Relaxed structures: Al2Cu

Films of Al2Cu with (10-10) faces were cut to different thicknesses. Each has the bulk's composition, and bare surfaces. Indices refer to the conventional cell of the ordered crystal (P-3m1). On the cubic axes of the simpler crystal in which Al and Cu aren't told apart, (10-10) is of the type {211}. The in-plane lattice was held at the bulk's, and all atoms relaxed.

The (10-10) surface of Al2Cu (P-3m1), 7.4 Å film, relaxed in PBEsol (VASP):
9
Lattice="2.8336 0 0 0 6.1801 0 0 0 19.545" pbc="T T F"
Al 0 4.653 6.712
Al 0 0.896 7.746
Cu 1.417 2.893 7.706
Al 1.417 5.026 9.15
Cu 0 3.09 9.772
Al 1.417 1.154 10.395
Cu 1.417 3.287 11.839
Al 0 5.284 11.799
Al 0 1.528 12.833

The (10-10) surface of Al2Cu (P-3m1), 9.8 Å film, relaxed in PBEsol (VASP):
12
Lattice="2.8336 0 0 0 6.1801 0 0 0 21.9993" pbc="T T F"
Al 0 4.349 6.788
Al 0 0.69 7.597
Cu 1.417 2.649 7.93
Al 1.417 4.934 9.14
Cu 0 3.072 9.978
Al 1.417 1.067 10.37
Al 0 5.113 11.63
Cu 1.417 3.108 12.021
Al 0 1.246 12.859
Cu 0 3.531 14.07
Al 1.417 5.49 14.403
Al 1.417 1.832 15.212

The (10-10) surface of Al2Cu (P-3m1), 12.3 Å film, relaxed in PBEsol (VASP):
15
Lattice="2.8336 0 0 0 6.1801 0 0 0 24.4537" pbc="T T F"
Al 0 4.852 6.704
Cu 1.417 3.073 7.727
Al 0 1.08 7.854
Al 1.417 5.129 9.112
Cu 0 3.152 9.907
Al 1.417 1.192 10.504
Al 0 5.078 11.515
Cu 1.417 3.09 12.227
Al 0 1.102 12.939
Al 1.417 4.988 13.95
Cu 0 3.028 14.547
Al 1.417 1.051 15.341
Al 0 5.1 16.6
Cu 1.417 3.107 16.726
Al 0 1.328 17.75

The (10-10) surface of Al2Cu (P-3m1), 14.7 Å film, relaxed in PBEsol (VASP):
18
Lattice="2.8336 0 0 0 6.1801 0 0 0 26.908" pbc="T T F"
Al 0 4.222 6.675
Al 0 0.594 7.486
Cu 1.417 2.555 7.957
Al 1.417 4.867 9.025
Cu 0 3.034 10.038
Al 1.417 1.043 10.393
Al 0 5.076 11.465
Cu 1.417 3.09 12.252
Al 0 1.134 12.971
Al 1.417 5.046 13.937
Cu 0 3.09 14.656
Al 1.417 1.104 15.443
Al 0 5.137 16.515
Cu 1.417 3.146 16.87
Al 0 1.313 17.883
Cu 0 3.625 18.951
Al 1.417 5.586 19.422
Al 1.417 1.958 20.233
